Relaxed structures: FeCrSi2

A uniaxial stress strained FeCrSi2 along [100]. Positive strain is tensile. The atoms and the rest of the lattice relaxed, so that the only stress is the imposed one.

FeCrSi2 (P21), -1.5% uniaxial strain along [100], spin-polarized, relaxed in PBEsol (VASP):
{"group": "P2_1", "cell": {"a": 4.426, "b": 4.472, "c": 4.515, "beta": 90.77}, "sites": [["Cr", "2a", 0.1316, 0.3615, 0.1062], ["Fe", "2a", 0.3579, 0.6394, 0.6143], ["Si", "2a", 0.1627, 0.1551, 0.5919], ["Si", "2a", 0.355, 0.844, 0.1002]]}

FeCrSi2 (P21), +1.5% uniaxial strain along [100], spin-polarized, relaxed in PBEsol (VASP):
{"group": "P2_1", "cell": {"a": 4.475, "b": 4.439, "c": 4.561, "beta": 90.96}, "sites": [["Cr", "2a", 0.103, 0.1357, 0.1279], ["Fe", "2a", 0.3877, 0.3621, 0.6411], ["Si", "2a", 0.0973, 0.6539, 0.3563], ["Si", "2a", 0.4125, 0.8483, 0.8357]]}

FeCrSi2 (P21), +3% uniaxial strain along [100], spin-polarized, relaxed in PBEsol (VASP):
{"group": "P2_1", "cell": {"a": 4.449, "b": 4.416, "c": 4.628, "beta": 91.06}, "sites": [["Cr", "2a", 0.0995, 0.1341, 0.1248], ["Fe", "2a", 0.3885, 0.3629, 0.6413], ["Si", "2a", 0.0956, 0.6524, 0.358], ["Si", "2a", 0.4167, 0.8506, 0.8348]]}

FeCrSi2 (P21), +3% uniaxial strain along [100], other dimensions held, spin-polarized, relaxed in PBEsol (VASP):
{"group": "P2_1", "cell": {"a": 4.495, "b": 4.456, "c": 4.628, "beta": 90.9}, "sites": [["Cr", "2a", 0.1039, 0.1349, 0.1273], ["Fe", "2a", 0.3871, 0.363, 0.6399], ["Si", "2a", 0.0972, 0.6536, 0.3548], ["Si", "2a", 0.4124, 0.8485, 0.835]]}
